Relaxed structures: Y2ScGa6

One point defect at a time was put into Y2ScGa6: Sc vacancy; Ga-on-Sc antisite. The perfect cell has 54 atoms. Its lattice was held, and the atoms relaxed.

Y2ScGa6 (P-31m), relaxed in PBEsol:
{"group": "P-31m", "cell": {"a": 7.315, "c": 3.704}, "sites": [["Ga", "6k", 0, 0.3304, 0.4739], ["Sc", "1a", 0, 0, 0], ["Y", "2c", "1/3", "2/3", 0]]}

A neutral Sc vacancy in Y2ScGa6 (P-31m), 54-atom cell, relaxed in PBEsol:
{"group": "R-3m", "cell": {"a": 12.669, "c": 22.222}, "sites": [["Ga", "18h", 0.1083, 0.2167, 0.7446], ["Ga", "18h", 0.1085, 0.2171, 0.2394], ["Ga", "18h", 0.1091, 0.2182, 0.0642], ["Ga", "18h", 0.1097, 0.5548, 0.2456], ["Ga", "18h", 0.1101, 0.2202, 0.42], ["Ga", "18h", 0.111, 0.5555, 0.5883], ["Sc", "3b", 0, 0, 0.5], ["Sc", "6c", 0, 0, 0.1578], ["Sc", "6c", 0, 0, 0.3369], ["Y", "18f", 0, 0.3476, 0], ["Y", "18g", 0, 0.341, 0.5]]}

A neutral Ga-on-Sc antisite in Y2ScGa6 (P-31m), 54-atom cell, relaxed in PBEsol:
{"group": "R-3m", "cell": {"a": 12.669, "c": 22.222}, "sites": [["Ga", "3a", 0, 0, 0], ["Ga", "18h", 0.1083, 0.2166, 0.7449], ["Ga", "18h", 0.109, 0.218, 0.2408], ["Ga", "18h", 0.1094, 0.5547, 0.5862], ["Ga", "18h", 0.1097, 0.2194, 0.5795], ["Ga", "18h", 0.1104, 0.2208, 0.4178], ["Ga", "18h", 0.1106, 0.5553, 0.7408], ["Sc", "3b", 0, 0, 0.5], ["Sc", "6c", 0, 0, 0.1581], ["Sc", "6c", 0, 0, 0.3348], ["Y", "18f", 0, 0.344, 0], ["Y", "18g", 0, 0.3392, 0.5]]}
